Relaxed structures: Hf2ZrNb2S10

In Hf2ZrNb2S10, one Nb atom in 6 (site 1 of 2) was replaced by V, Ta or Bi. All runs used one cell of 45 atoms, in which the atoms and the lattice relaxed.

V substituting for Nb (site 1 of 2) in Hf2ZrNb2S10 (P3m1), 1 in 6, spin-polarized, relaxed in r2SCAN+D3(BJ):
{"group": "P31m", "cell": {"a": 6.153, "c": 29.168}, "sites": [["Hf", "1a", 0, 0, 0.1981], ["Hf", "1a", 0, 0, 0.8007], ["Hf", "2b", "1/3", "2/3", 0.198], ["Hf", "2b", "1/3", "2/3", 0.8008], ["Nb", "1a", 0, 0, 0.6008], ["Nb", "2b", "1/3", "2/3", 0.6008], ["Nb", "2b", "1/3", "2/3", 0.9994], ["S", "3c", 0, 0.3333, 0.8511], ["S", "3c", 0, 0.3333, 0.4524], ["S", "3c", 0, "1/3", 0.6503], ["S", "3c", 0, 0.3334, 0.2484], ["S", "3c", 0, 0.3343, 0.0473], ["S", "3c", 0, 0.6657, 0.9514], ["S", "3c", 0, 0.6666, 0.7503], ["S", "3c", 0, 0.6667, 0.3498], ["S", "3c", 0, "2/3", 0.5513], ["S", "3c", 0, 0.6667, 0.1476], ["V", "1a", 0, 0, 0.9993], ["Zr", "1a", 0, 0, 0.4011], ["Zr", "2b", "1/3", "2/3", 0.4011]]}

V substituting for Nb (site 1 of 2) in Hf2ZrNb2S10 (P3m1), 1 in 6, spin-polarized, relaxed in rVV10:
{"group": "P31m", "cell": {"a": 6.205, "c": 29.205}, "sites": [["Hf", "1a", 0, 0, 0.198], ["Hf", "1a", 0, 0, 0.8009], ["Hf", "2b", "1/3", "2/3", 0.198], ["Hf", "2b", "1/3", "2/3", 0.801], ["Nb", "1a", 0, 0, 0.6009], ["Nb", "2b", "1/3", "2/3", 0.6008], ["Nb", "2b", "1/3", "2/3", 0.9995], ["S", "3c", 0, 0.3298, 0.0481], ["S", "3c", 0, 0.3333, 0.4526], ["S", "3c", 0, "1/3", 0.6513], ["S", "3c", 0, 0.3333, 0.8521], ["S", "3c", 0, 0.3334, 0.2491], ["S", "3c", 0, 0.6666, 0.7498], ["S", "3c", 0, 0.6667, 0.1469], ["S", "3c", 0, 0.6667, 0.3488], ["S", "3c", 0, 0.6667, 0.5504], ["S", "3c", 0, 0.6702, 0.9509], ["V", "1a", 0, 0, 0.9995], ["Zr", "1a", 0, 0, 0.4007], ["Zr", "2b", "1/3", "2/3", 0.4007]]}

Ta substituting for Nb (site 1 of 2) in Hf2ZrNb2S10 (P3m1), 1 in 6, relaxed in r2SCAN+D3(BJ):
{"group": "P31m", "cell": {"a": 6.129, "c": 29.327}, "sites": [["Hf", "1a", 0, 0, 0.199], ["Hf", "1a", 0, 0, 0.7999], ["Hf", "2b", "1/3", "2/3", 0.199], ["Hf", "2b", "1/3", "2/3", 0.7998], ["Nb", "1a", 0, 0, 0.6004], ["Nb", "2b", "1/3", "2/3", 0.6004], ["Nb", "2b", "1/3", "2/3", 0.9994], ["S", "3c", 0, 0.3291, 0.0488], ["S", "3c", 0, 0.3333, 0.2493], ["S", "3c", 0, 0.3333, 0.4525], ["S", "3c", 0, 0.3333, 0.65], ["S", "3c", 0, 0.3334, 0.8502], ["S", "3c", 0, 0.6666, 0.1487], ["S", "3c", 0, "2/3", 0.3501], ["S", "3c", 0, "2/3", 0.5509], ["S", "3c", 0, 0.6667, 0.7495], ["S", "3c", 0, 0.6709, 0.95], ["Ta", "1a", 0, 0, 0.9994], ["Zr", "1a", 0, 0, 0.4013], ["Zr", "2b", "1/3", "2/3", 0.4013]]}

Ta substituting for Nb (site 1 of 2) in Hf2ZrNb2S10 (P3m1), 1 in 6, relaxed in rVV10:
{"group": "P31m", "cell": {"a": 6.197, "c": 29.325}, "sites": [["Hf", "1a", 0, 0, 0.1991], ["Hf", "1a", 0, 0, 0.7999], ["Hf", "2b", "1/3", "2/3", 0.1991], ["Hf", "2b", "1/3", "2/3", 0.7999], ["Nb", "1a", 0, 0, 0.6005], ["Nb", "2b", "1/3", "2/3", 0.6005], ["Nb", "2b", "1/3", "2/3", 0.9995], ["S", "3c", 0, 0.3294, 0.0496], ["S", "3c", 0, 0.3333, 0.4528], ["S", "3c", 0, 0.3333, 0.6508], ["S", "3c", 0, 0.3333, 0.25], ["S", "3c", 0, 0.3333, 0.851], ["S", "3c", 0, 0.6667, 0.148], ["S", "3c", 0, 0.6667, 0.749], ["S", "3c", 0, "2/3", 0.3493], ["S", "3c", 0, "2/3", 0.5502], ["S", "3c", 0, 0.6706, 0.9494], ["Ta", "1a", 0, 0, 0.9995], ["Zr", "1a", 0, 0, 0.401], ["Zr", "2b", "1/3", "2/3", 0.401]]}

Bi substituting for Nb (site 1 of 2) in Hf2ZrNb2S10 (P3m1), 1 in 6, relaxed in r2SCAN+D3(BJ):
{"group": "P31m", "cell": {"a": 6.228, "c": 29.184}, "sites": [["Bi", "1a", 0, 0, 0.9995], ["Hf", "1a", 0, 0, 0.2], ["Hf", "1a", 0, 0, 0.7987], ["Hf", "2b", "1/3", "2/3", 0.1997], ["Hf", "2b", "1/3", "2/3", 0.799], ["Nb", "1a", 0, 0, 0.6003], ["Nb", "2b", "1/3", "2/3", 0.6003], ["Nb", "2b", "1/3", "2/3", 0.9993], ["S", "3c", 0, 0.3328, 0.1499], ["S", "3c", 0, 0.3333, 0.5514], ["S", "3c", 0, 0.3333, 0.351], ["S", "3c", 0, 0.3337, 0.7493], ["S", "3c", 0, 0.3666, 0.9484], ["S", "3c", 0, 0.6326, 0.0502], ["S", "3c", 0, 0.6663, 0.2494], ["S", "3c", 0, 0.6667, 0.6492], ["S", "3c", 0, 0.6667, 0.4522], ["S", "3c", 0, 0.6672, 0.8488], ["Zr", "1a", 0, 0, 0.4017], ["Zr", "2b", "1/3", "2/3", 0.4017]]}

Bi substituting for Nb (site 1 of 2) in Hf2ZrNb2S10 (P3m1), 1 in 6, relaxed in rVV10:
{"group": "P31m", "cell": {"a": 6.298, "c": 29.146}, "sites": [["Bi", "1a", 0, 0, 0.0005], ["Hf", "1a", 0, 0, 0.2011], ["Hf", "1a", 0, 0, 0.8], ["Hf", "2b", "1/3", "2/3", 0.2008], ["Hf", "2b", "1/3", "2/3", 0.8003], ["Nb", "1a", 0, 0, 0.3997], ["Nb", "2b", "1/3", "2/3", 0.0006], ["Nb", "2b", "1/3", "2/3", 0.3997], ["S", "3c", 0, 0.3327, 0.1503], ["S", "3c", 0, 0.3333, 0.5475], ["S", "3c", 0, 0.3333, 0.35], ["S", "3c", 0, 0.3337, 0.75], ["S", "3c", 0, 0.3693, 0.9487], ["S", "3c", 0, 0.6309, 0.0524], ["S", "3c", 0, 0.6663, 0.2512], ["S", "3c", 0, 0.6667, 0.6498], ["S", "3c", 0, 0.6667, 0.4494], ["S", "3c", 0, 0.6673, 0.8508], ["Zr", "1a", 0, 0, 0.5986], ["Zr", "2b", "1/3", "2/3", 0.5986]]}
